Relaxed structures: Ge9Si

In Ge9Si, every Ge atom was replaced by C or Sn. Each began in the structure of Ge9Si, and the atoms and the lattice relaxed within its symmetry.

Ge9Si (R3m), relaxed in LDA (CP2K):
{"group": "R3m", "cell": {"a": 3.939, "c": 48.183}, "sites": [["Ge", "3a", 0, 0, 0.15], ["Ge", "3a", 0, 0, 0.2002], ["Ge", "3a", 0, 0, 0.3492], ["Ge", "3a", 0, 0, 0.3995], ["Ge", "3a", 0, 0, 0.5503], ["Ge", "3a", 0, 0, 0.6005], ["Ge", "3a", 0, 0, 0.7496], ["Ge", "3a", 0, 0, 0.7999], ["Ge", "3a", 0, 0, 0.9507], ["Si", "3a", 0, 0, 0]]}

C9Si (R3m), relaxed in PBEsol (our DFT code):
{"group": "R3m", "cell": {"a": 2.629, "c": 32.644}, "sites": [["C", "3a", 0, 0, 0.1503], ["C", "3a", 0, 0, 0.1973], ["C", "3a", 0, 0, 0.359], ["C", "3a", 0, 0, 0.4055], ["C", "3a", 0, 0, 0.5462], ["C", "3a", 0, 0, 0.5933], ["C", "3a", 0, 0, 0.7545], ["C", "3a", 0, 0, 0.8014], ["C", "3a", 0, 0, 0.942], ["Si", "3a", 0, 0, 0.0006]]}

C9Si (R3m), relaxed in HSE06 (our DFT code):
{"group": "R3m", "cell": {"a": 2.625, "c": 32.545}, "sites": [["C", "3a", 0, 0, 0.0578], ["C", "3a", 0, 0, 0.1986], ["C", "3a", 0, 0, 0.2456], ["C", "3a", 0, 0, 0.4066], ["C", "3a", 0, 0, 0.4538], ["C", "3a", 0, 0, 0.5946], ["C", "3a", 0, 0, 0.6413], ["C", "3a", 0, 0, 0.8026], ["C", "3a", 0, 0, 0.8497], ["Si", "3a", 0, 0, 0.9993]]}

Sn9Si (R3m), relaxed in r2SCAN (our DFT code):
{"group": "R3m", "cell": {"a": 4.569, "c": 55.934}, "sites": [["Si", "3a", 0, 0, 0], ["Sn", "3a", 0, 0, 0.0467], ["Sn", "3a", 0, 0, 0.2009], ["Sn", "3a", 0, 0, 0.2516], ["Sn", "3a", 0, 0, 0.3976], ["Sn", "3a", 0, 0, 0.4483], ["Sn", "3a", 0, 0, 0.6025], ["Sn", "3a", 0, 0, 0.6534], ["Sn", "3a", 0, 0, 0.7992], ["Sn", "3a", 0, 0, 0.8499]]}

Sn9Si (R3m), relaxed in HSE06 (our DFT code):
{"group": "R3m", "cell": {"a": 4.561, "c": 55.849}, "sites": [["Si", "3a", 0, 0, 0], ["Sn", "3a", 0, 0, 0.1501], ["Sn", "3a", 0, 0, 0.2008], ["Sn", "3a", 0, 0, 0.3466], ["Sn", "3a", 0, 0, 0.3975], ["Sn", "3a", 0, 0, 0.5517], ["Sn", "3a", 0, 0, 0.6024], ["Sn", "3a", 0, 0, 0.7485], ["Sn", "3a", 0, 0, 0.7991], ["Sn", "3a", 0, 0, 0.9533]]}

Sn9Si (R3m), relaxed in LDA (CP2K):
{"group": "R3m", "cell": {"a": 4.467, "c": 54.652}, "sites": [["Si", "3a", 0, 0, 0], ["Sn", "3a", 0, 0, 0.1501], ["Sn", "3a", 0, 0, 0.2007], ["Sn", "3a", 0, 0, 0.3468], ["Sn", "3a", 0, 0, 0.3977], ["Sn", "3a", 0, 0, 0.5516], ["Sn", "3a", 0, 0, 0.6023], ["Sn", "3a", 0, 0, 0.7485], ["Sn", "3a", 0, 0, 0.7992], ["Sn", "3a", 0, 0, 0.9531]]}
